Relaxed structures: Re2SSeTe2

In Re2SSeTe2, every Re atom was replaced by V, Nb or Hf. Each began in the structure of Re2SSeTe2, and the atoms and the lattice relaxed within its symmetry.

Re2SSeTe2 (P3m1), unstable to distortion according to a learned potential, relaxed in rev-vdW-DF2 (VASP):
{"group": "P3m1", "cell": {"a": 3.398, "c": 13.101}, "sites": [["Re", "1b", "1/3", "2/3", 0.253], ["Re", "1c", "2/3", "1/3", 0.7419], ["S", "1b", "1/3", "2/3", 0.6357], ["Se", "1b", "1/3", "2/3", 0.8655], ["Te", "1c", "2/3", "1/3", 0.1088], ["Te", "1c", "2/3", "1/3", 0.3951]]}

V2SSeTe2 (P3m1), spin-polarized, relaxed in rev-vdW-DF2 (VASP):
{"group": "P3m1", "cell": {"a": 3.377, "c": 13.055}, "sites": [["S", "1b", "1/3", "2/3", 0.6346], ["Se", "1b", "1/3", "2/3", 0.8636], ["Te", "1c", "2/3", "1/3", 0.1134], ["Te", "1c", "2/3", "1/3", 0.3948], ["V", "1b", "1/3", "2/3", 0.2541], ["V", "1c", "2/3", "1/3", 0.7395]]}

Nb2SSeTe2 (P3m1), relaxed in rev-vdW-DF2 (VASP):
{"group": "P3m1", "cell": {"a": 3.492, "c": 13.299}, "sites": [["Nb", "1b", "1/3", "2/3", 0.2521], ["Nb", "1c", "2/3", "1/3", 0.7424], ["S", "1b", "1/3", "2/3", 0.6313], ["Se", "1b", "1/3", "2/3", 0.8696], ["Te", "1c", "2/3", "1/3", 0.107], ["Te", "1c", "2/3", "1/3", 0.3976]]}

Hf2SSeTe2 (P3m1), relaxed in rev-vdW-DF2 (VASP):
{"group": "P3m1", "cell": {"a": 3.691, "c": 13.395}, "sites": [["Hf", "1b", "1/3", "2/3", 0.2531], ["Hf", "1c", "2/3", "1/3", 0.7409], ["S", "1b", "1/3", "2/3", 0.631], ["Se", "1b", "1/3", "2/3", 0.8688], ["Te", "1c", "2/3", "1/3", 0.1095], ["Te", "1c", "2/3", "1/3", 0.3968]]}

Nb2SSeTe2 (P3m1), held on the lattice of Re2SSeTe2, relaxed in rev-vdW-DF2 (VASP):
{"group": "P3m1", "cell": {"a": 3.398, "c": 13.094}, "sites": [["Nb", "1b", "1/3", "2/3", 0.2526], ["Nb", "1c", "2/3", "1/3", 0.7421], ["S", "1b", "1/3", "2/3", 0.627], ["Se", "1b", "1/3", "2/3", 0.8728], ["Te", "1c", "2/3", "1/3", 0.1014], ["Te", "1c", "2/3", "1/3", 0.404]]}
